Cs2SnBr4Cl2 (I4/mmm)

This crystal was built from K2SnBr6 (Fm-3m) by replacing K by Rb, then replacing 33.3% of the Br by Cl in an ordered pattern, then replacing Rb by Cs.

VASP relaxed the cell in PBEsol, with PBE PAW potentials (Cl, Br, Sn_d, Cs_sv), a 520 eV cutoff, Gaussian smearing of 0.02 eV. That geometry also served for G0W0@PBE (VASP). A copy was also relaxed with the machine-learned potential MACE-MPA-0 and r2SCAN (VASP).

Computing times, on virtual CPUs of a shared server
Method | k-points | One run
PBEsol (VASP) | 4×4×4 | 1.7 min on 1 CPU
r2SCAN (VASP) | 4×4×4 | 3.4 min on 1 CPU
HSE06 (VASP) | 2×2×2 | 4.8 min on 1 CPU
G0W0@PBE (VASP) | 2×2×2 | 20 min on 16 CPUs
MACE-MPA-0 | n/a | under 1 s on 1 CPU
One run is the wall time to compute the 9-atom cell from scratch, at fixed geometry with those k-points, plus any analysis of its bands, orbitals and charges, which differs between methods.

The G0W0@PBE gap is rough, as its k-mesh is coarse. The formation energy's elemental references include the Br2 molecule.

Tetragonal, I4/mmm (No. 139), with a = 7.524 Å, c = 10.753 Å
Cs 4d (0, 1/2, 1/4)
Cl 4e (0, 0, 0.2295)
Br 8h (0.246, 0.246, 0)
Sn 2a (0, 0, 0)

Sn has 4 Br at 2.62 and 2 Cl at 2.47 Å.

Property | Method and value
Band gap (eV) | PBEsol gives 1.44, G0W0@PBE gives 3.60, r2SCAN gives 1.99
Formation energy (eV/atom) | PBEsol gives −1.471, MACE-MPA-0 gives −1.504
Volume per atom (Å³) | PBEsol gives 33.82, MACE-MPA-0 gives 38.14, r2SCAN gives 35.18
Mean static permittivity | PBEsol gives 6.8
Bulk modulus (GPa) | PBEsol gives 11, MACE-MPA-0 gives 9
Harmonic-mean electron mass (m_e) | PBEsol gives 0.404
Mean electronic permittivity | PBEsol gives 3.38

In PBEsol the gap is direct; the valence edge is mainly Br p; the conduction edge is mainly Sn s and Br p. LDA in the program GPAW disagrees on the volume per atom, giving 30.73 Å³.

At 0 K, PBEsol finds no imaginary vibration at the zone centre.